Relaxed structures: Mo3VS7Se

Biaxial strain was applied to Mo3VS7Se in the (0001) plane. Positive strain is tensile. The atoms and the rest of the lattice relaxed, so that the only stress is the imposed one.

Mo3VS7Se (P3m1), spin-polarized, relaxed in LDA (Quantum ESPRESSO) (doubtful):
{"group": "P3m1", "cell": {"a": 3.132, "c": 23.852}, "sites": [["Mo", "1a", 0, 0, 0.3699], ["Mo", "1b", "1/3", "2/3", 0.1201], ["Mo", "1b", "1/3", "2/3", 0.6317], ["S", "1a", 0, 0, 0.0551], ["S", "1a", 0, 0, 0.185], ["S", "1a", 0, 0, 0.5667], ["S", "1a", 0, 0, 0.6967], ["S", "1b", "1/3", "2/3", 0.3056], ["S", "1b", "1/3", "2/3", 0.815], ["S", "1b", "1/3", "2/3", 0.9367], ["Se", "1b", "1/3", "2/3", 0.4418], ["V", "1a", 0, 0, 0.8758]]}

Mo3VS7Se (P3m1), -0.5% biaxial strain in the (0001) plane, spin-polarized, relaxed in rev-vdW-DF2 (VASP):
{"group": "P3m1", "cell": {"a": 3.168, "c": 24.622}, "sites": [["Mo", "1a", 0, 0, 0.37], ["Mo", "1b", "1/3", "2/3", 0.1215], ["Mo", "1b", "1/3", "2/3", 0.6302], ["S", "1a", 0, 0, 0.0579], ["S", "1a", 0, 0, 0.1852], ["S", "1a", 0, 0, 0.5665], ["S", "1a", 0, 0, 0.6939], ["S", "1b", "1/3", "2/3", 0.3069], ["S", "1b", "1/3", "2/3", 0.8156], ["S", "1b", "1/3", "2/3", 0.9359], ["Se", "1b", "1/3", "2/3", 0.4406], ["V", "1a", 0, 0, 0.8758]]}

Mo3VS7Se (P3m1), -0.5% biaxial strain in the (0001) plane, spin-polarized, relaxed in LDA (Quantum ESPRESSO) (doubtful):
{"group": "P3m1", "cell": {"a": 3.117, "c": 23.907}, "sites": [["Mo", "1a", 0, 0, 0.3698], ["Mo", "1b", "1/3", "2/3", 0.1201], ["Mo", "1b", "1/3", "2/3", 0.6316], ["S", "1a", 0, 0, 0.0551], ["S", "1a", 0, 0, 0.1851], ["S", "1a", 0, 0, 0.5666], ["S", "1a", 0, 0, 0.6967], ["S", "1b", "1/3", "2/3", 0.3054], ["S", "1b", "1/3", "2/3", 0.8149], ["S", "1b", "1/3", "2/3", 0.9368], ["Se", "1b", "1/3", "2/3", 0.4418], ["V", "1a", 0, 0, 0.8759]]}

Mo3VS7Se (P3m1), -1% biaxial strain in the (0001) plane, spin-polarized, relaxed in rev-vdW-DF2 (VASP):
{"group": "P3m1", "cell": {"a": 3.152, "c": 24.677}, "sites": [["Mo", "1a", 0, 0, 0.3699], ["Mo", "1b", "1/3", "2/3", 0.1215], ["Mo", "1b", "1/3", "2/3", 0.6302], ["S", "1a", 0, 0, 0.0578], ["S", "1a", 0, 0, 0.1852], ["S", "1a", 0, 0, 0.5664], ["S", "1a", 0, 0, 0.694], ["S", "1b", "1/3", "2/3", 0.3068], ["S", "1b", "1/3", "2/3", 0.8156], ["S", "1b", "1/3", "2/3", 0.936], ["Se", "1b", "1/3", "2/3", 0.4407], ["V", "1a", 0, 0, 0.8758]]}

Mo3VS7Se (P3m1), -1% biaxial strain in the (0001) plane, spin-polarized, relaxed in LDA (Quantum ESPRESSO) (doubtful):
{"group": "P3m1", "cell": {"a": 3.101, "c": 23.968}, "sites": [["Mo", "1a", 0, 0, 0.3698], ["Mo", "1b", "1/3", "2/3", 0.1202], ["Mo", "1b", "1/3", "2/3", 0.6316], ["S", "1a", 0, 0, 0.0551], ["S", "1a", 0, 0, 0.1853], ["S", "1a", 0, 0, 0.5665], ["S", "1a", 0, 0, 0.6968], ["S", "1b", "1/3", "2/3", 0.3053], ["S", "1b", "1/3", "2/3", 0.8149], ["S", "1b", "1/3", "2/3", 0.9369], ["Se", "1b", "1/3", "2/3", 0.4419], ["V", "1a", 0, 0, 0.8759]]}

Mo3VS7Se (P3m1), -1.5% biaxial strain in the (0001) plane, spin-polarized, relaxed in rev-vdW-DF2 (VASP):
{"group": "P3m1", "cell": {"a": 3.136, "c": 24.731}, "sites": [["Mo", "1a", 0, 0, 0.3699], ["Mo", "1b", "1/3", "2/3", 0.1215], ["Mo", "1b", "1/3", "2/3", 0.6302], ["S", "1a", 0, 0, 0.0577], ["S", "1a", 0, 0, 0.1853], ["S", "1a", 0, 0, 0.5664], ["S", "1a", 0, 0, 0.6941], ["S", "1b", "1/3", "2/3", 0.3066], ["S", "1b", "1/3", "2/3", 0.8156], ["S", "1b", "1/3", "2/3", 0.936], ["Se", "1b", "1/3", "2/3", 0.4407], ["V", "1a", 0, 0, 0.8758]]}

Mo3VS7Se (P3m1), -1.5% biaxial strain in the (0001) plane, spin-polarized, relaxed in LDA (Quantum ESPRESSO) (doubtful):
{"group": "P3m1", "cell": {"a": 3.085, "c": 24.031}, "sites": [["Mo", "1a", 0, 0, 0.3698], ["Mo", "1b", "1/3", "2/3", 0.1202], ["Mo", "1b", "1/3", "2/3", 0.6316], ["S", "1a", 0, 0, 0.0551], ["S", "1a", 0, 0, 0.1854], ["S", "1a", 0, 0, 0.5664], ["S", "1a", 0, 0, 0.6968], ["S", "1b", "1/3", "2/3", 0.3052], ["S", "1b", "1/3", "2/3", 0.8148], ["S", "1b", "1/3", "2/3", 0.9369], ["Se", "1b", "1/3", "2/3", 0.4419], ["V", "1a", 0, 0, 0.8759]]}

Mo3VS7Se (P3m1), -1.5% biaxial strain in the (0001) plane, other dimensions held, spin-polarized, relaxed in rev-vdW-DF2 (VASP):
{"group": "P3m1", "cell": {"a": 3.136, "c": 24.568}, "sites": [["Mo", "1a", 0, 0, 0.3699], ["Mo", "1b", "1/3", "2/3", 0.1215], ["Mo", "1b", "1/3", "2/3", 0.6303], ["S", "1a", 0, 0, 0.0572], ["S", "1a", 0, 0, 0.1856], ["S", "1a", 0, 0, 0.566], ["S", "1a", 0, 0, 0.6945], ["S", "1b", "1/3", "2/3", 0.3063], ["S", "1b", "1/3", "2/3", 0.8153], ["S", "1b", "1/3", "2/3", 0.9364], ["Se", "1b", "1/3", "2/3", 0.4412], ["V", "1a", 0, 0, 0.8758]]}

Mo3VS7Se (P3m1), -1.5% biaxial strain in the (0001) plane, other dimensions held, spin-polarized, relaxed in LDA (Quantum ESPRESSO) (doubtful):
{"group": "P3m1", "cell": {"a": 3.085, "c": 23.85}, "sites": [["Mo", "1a", 0, 0, 0.3698], ["Mo", "1b", "1/3", "2/3", 0.1202], ["Mo", "1b", "1/3", "2/3", 0.6316], ["S", "1a", 0, 0, 0.0546], ["S", "1a", 0, 0, 0.1858], ["S", "1a", 0, 0, 0.5659], ["S", "1a", 0, 0, 0.6972], ["S", "1b", "1/3", "2/3", 0.3048], ["S", "1b", "1/3", "2/3", 0.8144], ["S", "1b", "1/3", "2/3", 0.9373], ["Se", "1b", "1/3", "2/3", 0.4425], ["V", "1a", 0, 0, 0.8759]]}
